Relaxed structures: Ga5P2As2Sb

In Ga5P2As2Sb, one Ga atom in 15 (next to 2 As and 2 P) was replaced by Si or In. All runs used one cell of 30 atoms, in which the atoms and the lattice relaxed.

Si substituting for Ga (next to 2 As and 2 P) in Ga5P2As2Sb (C2), 1 in 15, relaxed in r2SCAN:
30
Lattice="6.3796 0 6.3356 6.3744 0 -6.3302 0.0026 8.4766 6.3329" pbc="T T T"
P 5.757 0.841 -4.451
Ga 5.257 2.177 -2.546
P 6.968 3.685 -1.9
Ga 8.832 2.398 -1.217
As 4.552 0.817 -0.6
Ga 6.377 5.003 0.003
As 8.202 0.817 0.606
As 8.235 6.496 0.642
Ga 3.922 2.398 1.223
P 5.786 3.685 1.905
Ga 7.497 2.177 2.551
Ga 7.493 7.845 2.558
Sb 3.19 0.836 3.168
Sb 9.567 3.672 3.171
Sb 3.19 6.497 3.168
Ga 5.222 4.998 3.826
P 6.997 0.841 4.456
P 6.961 6.528 4.52
Ga 8.864 5.224 5.16
Ga 2.482 8.025 5.154
As 4.493 3.65 5.733
As 10.899 6.496 5.699
Ga 6.38 2.173 6.336
Si 6.38 7.836 6.336
As 8.266 3.65 6.938
Ga 3.895 5.224 7.511
Ga 10.277 8.025 7.517
P 5.798 6.528 8.151
Ga 7.537 4.998 8.845
Ga 5.266 7.845 10.113

Si substituting for Ga (next to 2 As and 2 P) in Ga5P2As2Sb (C2), 1 in 15, relaxed in PBEsol:
30
Lattice="6.3679 0 6.314 6.3582 0 -6.3041 0.0048 8.47 6.309" pbc="T T T"
P 5.74 0.84 -4.432
Ga 5.246 2.174 -2.534
P 6.949 3.683 -1.891
Ga 8.81 2.402 -1.212
As 4.54 0.819 -0.593
Ga 6.363 4.996 0.005
As 8.186 0.819 0.603
As 8.214 6.489 0.646
Ga 3.916 2.402 1.222
P 5.777 3.683 1.901
Ga 7.48 2.174 2.544
Ga 7.471 7.839 2.557
Sb 3.184 0.832 3.157
Sb 9.547 3.668 3.162
Sb 3.184 6.491 3.157
Ga 5.214 4.993 3.813
P 6.986 0.84 4.442
P 6.943 6.519 4.504
Ga 8.843 5.226 5.143
Ga 2.479 8.022 5.14
As 4.486 3.644 5.716
As 10.88 6.489 5.678
Ga 6.368 2.167 6.314
Si 6.368 7.829 6.314
As 8.249 3.644 6.912
Ga 3.893 5.226 7.485
Ga 10.256 8.022 7.488
P 5.793 6.519 8.124
Ga 7.522 4.993 8.815
Ga 5.265 7.839 10.071

In substituting for Ga (next to 2 As and 2 P) in Ga5P2As2Sb (C2), 1 in 15, relaxed in r2SCAN:
30
Lattice="6.3659 0 6.3543 6.3816 0 -6.37 -0.0078 8.5536 6.3622" pbc="T T T"
P 5.807 0.846 -4.472
Ga 5.245 2.205 -2.583
P 6.986 3.682 -1.882
Ga 8.889 2.433 -1.21
As 4.404 0.935 -0.664
Ga 6.374 5.047 -0.008
As 8.343 0.935 0.649
As 8.247 6.565 0.574
Ga 3.859 2.433 1.194
P 5.761 3.682 1.866
Ga 7.535 7.89 2.505
Ga 7.502 2.205 2.567
Sb 3.183 0.86 3.177
Sb 9.557 3.701 3.169
Sb 3.183 6.551 3.177
Ga 5.239 5.025 3.768
P 7.014 6.48 4.347
P 6.94 0.846 4.456
Ga 8.873 5.25 5.146
Ga 2.443 8.12 5.128
As 4.52 3.731 5.73
As 10.866 6.565 5.765
Ga 6.366 2.2 6.354
In 6.366 7.9 6.354
As 8.211 3.731 6.979
Ga 3.859 5.25 7.562
Ga 10.289 8.12 7.581
P 5.718 6.48 8.362
Ga 7.493 5.025 8.941
Ga 5.197 7.89 10.204

In substituting for Ga (next to 2 As and 2 P) in Ga5P2As2Sb (C2), 1 in 15, relaxed in PBEsol:
30
Lattice="6.3489 0 6.3356 6.366 0 -6.3527 -0.0086 8.5341 6.3441" pbc="T T T"
P 5.796 0.844 -4.459
Ga 5.236 2.197 -2.578
P 6.966 3.674 -1.878
Ga 8.865 2.433 -1.208
As 4.396 0.932 -0.661
Ga 6.357 5.032 -0.009
As 8.319 0.932 0.644
As 8.224 6.55 0.568
Ga 3.85 2.433 1.191
P 5.749 3.674 1.861
Ga 7.514 7.87 2.498
Ga 7.479 2.197 2.561
Sb 3.174 0.859 3.168
Sb 9.532 3.692 3.159
Sb 3.174 6.534 3.168
Ga 5.228 5.011 3.756
P 6.994 6.466 4.334
P 6.919 0.844 4.442
Ga 8.85 5.242 5.131
Ga 2.435 8.106 5.111
As 4.51 3.722 5.716
As 10.84 6.55 5.751
Ga 6.349 2.19 6.336
In 6.349 7.877 6.336
As 8.187 3.722 6.955
Ga 3.848 5.242 7.54
Ga 10.263 8.106 7.56
P 5.704 6.466 8.337
Ga 7.47 5.011 8.915
Ga 5.184 7.87 10.173
